Crystal record: CaCd9Co2 (P6/mmm)

CaCd9Co2 was modelled from CaMg9Co2 (P6/mmm; itself made from CaCo2Al9 by substitution) by replacing Mg by Cd.

The geometry is from PBEsol (Quantum ESPRESSO, 45 Ry cutoff) under symmetry constraints. Single-point runs followed with rSCAN (Quantum ESPRESSO) and LDA (VASP).

Computing times, on virtual CPUs of a shared server
Method | k-points | One run
PBEsol (Quantum ESPRESSO) | 4×4×8 | 7.2 min on 8 CPUs
LDA (VASP) | 4×4×8 | not given
rSCAN (Quantum ESPRESSO) | 4×4×8 | 15 min on 16 CPUs
One run is the wall time to compute the 12-atom cell from scratch, at fixed geometry with those k-points, plus any analysis of its bands, orbitals and charges, which differs between methods.

The cell's proportions changed by 25% as it relaxed. The density of states is a broadened average over interpolated bands, and can be 20% or more from the value at the Fermi level itself. The spins were started parallel, and another order may lie lower. A review of the runs doubts the spin moment per atom and density of states from rSCAN (Quantum ESPRESSO), as the run may have ended in a false, metastable or unconverged electronic or spin state.

The crystal is hexagonal (P6/mmm). Its primitive cell in extended XYZ format, in Å:
12
Lattice="7.9016 4.562 0 -7.9016 4.562 0 0 0 3.282" pbc="T T T"
Cd 3.951 2.281 0
Cd 0 4.562 0
Cd -3.951 2.281 0
Cd -1.497 2.594 1.641
Cd 4.907 4.562 1.641
Cd 1.497 2.594 1.641
Cd -1.497 6.53 1.641
Cd -4.907 4.562 1.641
Cd 1.497 6.53 1.641
Ca 0 0 0
Co -2.634 4.562 0
Co 2.634 4.562 0

Property | Method and value
Formation energy (eV/atom) | PBEsol gives 0.075
Spin moment per atom (μB) | PBEsol gives 0.21, rSCAN gives 0.00, LDA gives 0.13
Volume per atom (Å³) | PBEsol gives 19.72
Density of states within 0.4 eV of E_F (states/eV per atom) | PBEsol gives 0.67, rSCAN gives 0.62, LDA gives 0.69

It has no band gap in PBEsol, and the states at the Fermi level are mainly Co d. The machine-learned potential PET-OMat-S has no result, as it relaxes the crystal to another structure.

In PBEsol it is unstable against its elements.